Tetragonal Ho4Ni3Al16 from first principles

The starting structure is that of Sm4Co3Ga16 (P4/mmm), with Sm replaced by Ho, Co replaced by Ni, and Ga replaced by Al.

Method
VASP relaxed the atoms and the lattice in PBE, with PBE PAW potentials (Al, Ni_pv, Ho_3), a 520 eV cutoff, Gaussian smearing of 0.1 eV and 5×5×3 k-points along the computed cell's own vectors. The spins are collinear and spin–orbit coupling is left out, so no moment has an orbital part. An atom's moment is the part within a sphere round it, so the atoms' moments needn't add up to the cell's.

Computing times, on virtual CPUs of a shared server
Method | k-points | Work | Runs | Total CPU time
PBE (VASP) | 5×5×3 | 1 cell of 23 atoms, relaxed | 4 | 1.7 h
A total includes any relaxation, mostly from another method's geometry, and further runs for band edges, spin states, other properties or references, whose cells and meshes can differ.

The 4f electrons of Ho are frozen in the core, as in Ho³⁺, so no computed moment includes theirs. By Hund's rules the free ion has 10 μB, from spin and orbit together, and a crystal's field can lower that. The PBE formation energy is against the pure elements, each relaxed by the same method, and has no fitted corrections. In a test on known compounds, such values lay typically 0.05 eV per atom from measured enthalpies, and over 0.18 in one case of ten. It doesn't show whether the crystal is stable against other compounds.

Results
Net spin moment of the 23-atom cell, without the 4f electrons of Ho: PBE gives 0.00 μB
Formation energy: PBE gives −0.484 eV/atom
Volume: PBE gives 17.56 Å³ per atom

In PBE the state given has no atom with a moment of 0.1 μB or more, and no gap or one of under 0.1 eV. Its spins started with sizes of 1.5 μB on Ni. The crystal was first relaxed from a start with parallel spins, and two other patterns of signs were then tried at that geometry. Both ended with much the same moments as the first. An order that wasn't tried may lie lower. The relaxation kept the symmetry of the atoms and their starting spins. Any distortions of under 0.02 Å were then averaged out.

Structure
The crystal is tetragonal, P4/mmm (No. 123), with a = 6.040 Å, c = 11.068 Å. These and the sites are of the conventional cell, and the computed one has 23 atoms.

Element | Site | Position | Spin moment in PBE, without the 4f electrons of Ho (μB)
Al | 2g | 0, 0, 0.2196 | 0.00
Al | 4j | 0.2784, 0.2784, 0 | 0.00
Al | 2h | 1/2, 1/2, 0.1973 | 0.00
Al | 8r | 0.2535, 0.2535, 0.3811 | 0.00
Ni | 2e | 0, 1/2, 1/2 | 0.00
Ni | 1a | 0, 0, 0 | 0.00
Ho | 4i | 0, 1/2, 0.1907 | 0.00